Relaxed structures: ZrTi3Zn8

One point defect at a time was put into ZrTi3Zn8: Ti vacancy (next to 1 Ti, 12 Zn and 3 Zr); Zn vacancy (site 1 of 4). The perfect cell has 36 atoms. Its lattice was held, and the atoms relaxed.

A neutral Ti vacancy (next to 1 Ti, 12 Zn and 3 Zr) in ZrTi3Zn8 (P3m1), 36-atom cell, spin-polarized, relaxed in r2SCAN:
{"group": "P31m", "cell": {"a": 8.786, "c": 8.205}, "sites": [["Ti", "1a", 0, 0, 0.5031], ["Ti", "2b", "1/3", "2/3", 0.4963], ["Ti", "2b", "1/3", "2/3", 0.8632], ["Ti", "3c", 0, 0.3323, 0.3711], ["Zn", "3c", 0, 0.4928, 0.682], ["Zn", "3c", 0, 0.6599, 0.9333], ["Zn", "3c", 0, 0.6628, 0.4363], ["Zn", "3c", 0, 0.8371, 0.1923], ["Zn", "6d", 0.1646, 0.3346, 0.6802], ["Zn", "6d", 0.1703, 0.6648, 0.1854], ["Zr", "3c", 0, 0.3231, 0.9971]]}

A neutral Ti vacancy (next to 1 Ti, 12 Zn and 3 Zr) in ZrTi3Zn8 (P3m1), 36-atom cell, spin-polarized, relaxed in PBEsol:
{"group": "P31m", "cell": {"a": 8.733, "c": 8.107}, "sites": [["Ti", "1a", 0, 0, 0.5075], ["Ti", "2b", "1/3", "2/3", 0.4973], ["Ti", "2b", "1/3", "2/3", 0.8615], ["Ti", "3c", 0, 0.3309, 0.3715], ["Zn", "3c", 0, 0.4921, 0.6824], ["Zn", "3c", 0, 0.6579, 0.9334], ["Zn", "3c", 0, 0.6607, 0.4356], ["Zn", "3c", 0, 0.8372, 0.1949], ["Zn", "6d", 0.1649, 0.3353, 0.6795], ["Zn", "6d", 0.1701, 0.6628, 0.1845], ["Zr", "3c", 0, 0.3184, 0.9967]]}

A neutral Ti vacancy (next to 1 Ti, 12 Zn and 3 Zr) in ZrTi3Zn8 (P3m1), 36-atom cell, spin-polarized, relaxed in r2SCAN+D3(BJ)-ATM:
{"group": "P31m", "cell": {"a": 8.749, "c": 8.169}, "sites": [["Ti", "1a", 0, 0, 0.5039], ["Ti", "2b", "1/3", "2/3", 0.4964], ["Ti", "2b", "1/3", "2/3", 0.8632], ["Ti", "3c", 0, 0.3321, 0.3713], ["Zn", "3c", 0, 0.4928, 0.6819], ["Zn", "3c", 0, 0.66, 0.9333], ["Zn", "3c", 0, 0.6627, 0.4362], ["Zn", "3c", 0, 0.8371, 0.1924], ["Zn", "6d", 0.1646, 0.3344, 0.6802], ["Zn", "6d", 0.1702, 0.6646, 0.1854], ["Zr", "3c", 0, 0.3226, 0.9968]]}

A neutral Zn vacancy (site 1 of 4) in ZrTi3Zn8 (P3m1), 36-atom cell, spin-polarized, relaxed in r2SCAN:
{"group": "P31m", "cell": {"a": 8.786, "c": 8.205}, "sites": [["Ti", "3c", 0, 0.3321, 0.8586], ["Ti", "3c", 0, 0.3385, 0.4991], ["Ti", "3c", 0, 0.6616, 0.3718], ["Zn", "1a", 0, 0, 0.9335], ["Zn", "2b", "1/3", "2/3", 0.4353], ["Zn", "2b", "1/3", "2/3", 0.9334], ["Zn", "3c", 0, 0.1665, 0.1989], ["Zn", "3c", 0, 0.8343, 0.6696], ["Zn", "6d", 0.1617, 0.4938, 0.1868], ["Zn", "6d", 0.1623, 0.6693, 0.6813], ["Zr", "3c", 0, 0.6698, 0.0018]]}

A neutral Zn vacancy (site 1 of 4) in ZrTi3Zn8 (P3m1), 36-atom cell, spin-polarized, relaxed in PBEsol:
{"group": "P31m", "cell": {"a": 8.733, "c": 8.107}, "sites": [["Ti", "3c", 0, 0.3322, 0.8564], ["Ti", "3c", 0, 0.3405, 0.5005], ["Ti", "3c", 0, 0.6595, 0.3709], ["Zn", "1a", 0, 0, 0.9332], ["Zn", "2b", "1/3", "2/3", 0.4349], ["Zn", "2b", "1/3", "2/3", 0.9331], ["Zn", "3c", 0, 0.1664, 0.2037], ["Zn", "3c", 0, 0.8343, 0.6659], ["Zn", "6d", 0.1611, 0.4929, 0.1862], ["Zn", "6d", 0.1619, 0.6697, 0.6818], ["Zr", "3c", 0, 0.6706, 0.003]]}

A neutral Zn vacancy (site 1 of 4) in ZrTi3Zn8 (P3m1), 36-atom cell, spin-polarized, relaxed in r2SCAN+D3(BJ)-ATM:
{"group": "P31m", "cell": {"a": 8.749, "c": 8.169}, "sites": [["Ti", "3c", 0, 0.332, 0.8587], ["Ti", "3c", 0, 0.3385, 0.499], ["Ti", "3c", 0, 0.6618, 0.3719], ["Zn", "1a", 0, 0, 0.9335], ["Zn", "2b", "1/3", "2/3", 0.4352], ["Zn", "2b", "1/3", "2/3", 0.9333], ["Zn", "3c", 0, 0.1664, 0.1996], ["Zn", "3c", 0, 0.8344, 0.669], ["Zn", "6d", 0.1617, 0.4937, 0.1867], ["Zn", "6d", 0.1623, 0.6693, 0.6813], ["Zr", "3c", 0, 0.6698, 0.0017]]}
